Relaxed structures: NiV2O6

The amount of N in NiV2O6 was varied, by putting it in place of one O atom (2-fold site) in cells of 36 and 9 atoms. In each cell the atoms and the lattice relaxed.

NiV2O6 (Amm2), spin-polarized, relaxed in r2SCAN:
{"group": "Amm2", "cell": {"a": 5.142, "b": 5.396, "c": 9.24}, "sites": [["Ni", "2a", 0, 0, 0.0026], ["O", "2a", 0, 0, 0.7962], ["O", "2b", 0.5, 0, 0.3192], ["O", "8f", 0.2427, 0.2238, 0.5514], ["V", "2a", 0, 0, 0.619], ["V", "2b", 0.5, 0, 0.489]]}

NiV2O6 (Amm2), spin-polarized, relaxed in r2SCANh:
{"group": "Amm2", "cell": {"a": 5.127, "b": 5.412, "c": 9.236}, "sites": [["Ni", "2a", 0, 0, 0.0032], ["O", "2a", 0, 0, 0.7945], ["O", "2b", 0.5, 0, 0.3206], ["O", "8f", 0.2426, 0.2219, 0.5513], ["V", "2a", 0, 0, 0.6186], ["V", "2b", 0.5, 0, 0.4893]]}

N substituting for O (2-fold site) in NiV2O6 (Amm2), 4.17% N, spin-polarized, relaxed in PBEsol:
{"group": "Cmm2", "cell": {"a": 10.29, "b": 10.616, "c": 9.211}, "sites": [["N", "2a", 0, 0, 0.7977], ["Ni", "2a", 0, 0, 0.9906], ["Ni", "2b", 0, 0.5, 0.0034], ["Ni", "4e", 0, 0.2481, 0.5021], ["O", "2b", 0, 0.5, 0.8007], ["O", "4c", 0.25, 0.25, 0.8201], ["O", "4d", 0.2449, 0.5, 0.3179], ["O", "4e", 0, 0.2494, 0.2984], ["O", "8f", 0.1204, 0.3861, 0.5536], ["O", "8f", 0.1206, 0.1354, 0.0512], ["O", "8f", 0.1217, 0.3634, 0.0532], ["O", "8f", 0.1229, 0.1146, 0.5467], ["V", "2a", 0, 0, 0.617], ["V", "2b", 0, 0.5, 0.6219], ["V", "4c", 0.25, 0.25, 0.9906], ["V", "4d", 0.2491, 0.5, 0.4887], ["V", "4e", 0, 0.2497, 0.1203]]}

N substituting for O (2-fold site) in NiV2O6 (Amm2), 4.17% N, spin-polarized, relaxed in r2SCAN+rVV10:
{"group": "Cmm2", "cell": {"a": 10.269, "b": 10.726, "c": 9.162}, "sites": [["N", "2a", 0, 0, 0.797], ["Ni", "2a", 0, 0, 0.9922], ["Ni", "2b", 0, 0.5, 0.0079], ["Ni", "4e", 0, 0.2502, 0.5061], ["O", "2b", 0, 0.5, 0.8009], ["O", "4c", 0.25, 0.25, 0.818], ["O", "4d", 0.2457, 0.5, 0.3154], ["O", "4e", 0, 0.2482, 0.2984], ["O", "8f", 0.1212, 0.3877, 0.5537], ["O", "8f", 0.1212, 0.1356, 0.0513], ["O", "8f", 0.1216, 0.3611, 0.0534], ["O", "8f", 0.1237, 0.1132, 0.5478], ["V", "2a", 0, 0, 0.6124], ["V", "2b", 0, 0.5, 0.6222], ["V", "4c", 0.25, 0.25, 0.9891], ["V", "4d", 0.2489, 0.5, 0.4869], ["V", "4e", 0, 0.248, 0.1204]]}

N substituting for O (2-fold site) in NiV2O6 (Amm2), 16.7% N, spin-polarized, relaxed in r2SCAN (doubtful):
9
Lattice="5.1619 0 0 0 2.6528 4.6587 0 -2.6528 4.6587" pbc="T T T"
O 2.581 0 3.006
V 2.581 0 4.572
O 1.261 -1.218 5.144
O 3.901 -1.218 5.144
O 1.261 1.218 5.144
O 3.901 1.218 5.144
V 0 0 5.759
N 0 0 7.45
Ni 0 0 9.246

N substituting for O (2-fold site) in NiV2O6 (Amm2), 16.7% N, spin-polarized, relaxed in PBEsol:
9
Lattice="5.1591 0 0 0 2.6252 4.649 0 -2.6252 4.649" pbc="T T T"
O 2.58 0 2.997
V 2.58 0 4.569
O 1.255 -1.217 5.127
O 3.904 -1.217 5.127
O 1.255 1.217 5.127
O 3.904 1.217 5.127
V 0 0 5.766
N 0 0 7.445
Ni 0 0 9.218

N substituting for O (2-fold site) in NiV2O6 (Amm2), 16.7% N, spin-polarized, relaxed in r2SCAN+rVV10:
9
Lattice="5.148 0 0 0 2.6447 4.6265 0 -2.6447 4.6265" pbc="T T T"
O 2.574 0 2.963
V 2.574 0 4.531
O 1.261 -1.217 5.109
O 3.887 -1.217 5.109
O 1.261 1.217 5.109
O 3.887 1.217 5.109
V 0 0 5.722
N 0 0 7.407
Ni 0 0 9.196

N substituting for O (2-fold site) in NiV2O6 (Amm2), 16.7% N, spin-polarized, relaxed in r2SCANh:
9
Lattice="5.1414 0 0 0 2.6719 4.7139 0 -2.6719 4.7139" pbc="T T T"
O 2.571 0 3.077
V 2.571 0 4.635
O 1.245 -1.204 5.197
O 3.896 -1.204 5.197
O 1.245 1.204 5.197
O 3.896 1.204 5.197
V 0 0 5.822
N 0 0 7.523
Ni 0 0 9.363

N substituting for O (2-fold site) in NiV2O6 (Amm2), 16.7% N, spin-polarized, relaxed in HSE06:
9
Lattice="5.1467 0 0 0 2.6977 4.7484 0 -2.6977 4.7484" pbc="T T T"
O 2.573 0 3.132
V 2.573 0 4.681
O 1.244 -1.2 5.234
O 3.903 -1.2 5.234
O 1.244 1.2 5.234
O 3.903 1.2 5.234
V 0 0 5.851
N 0 0 7.554
Ni 0 0 9.429
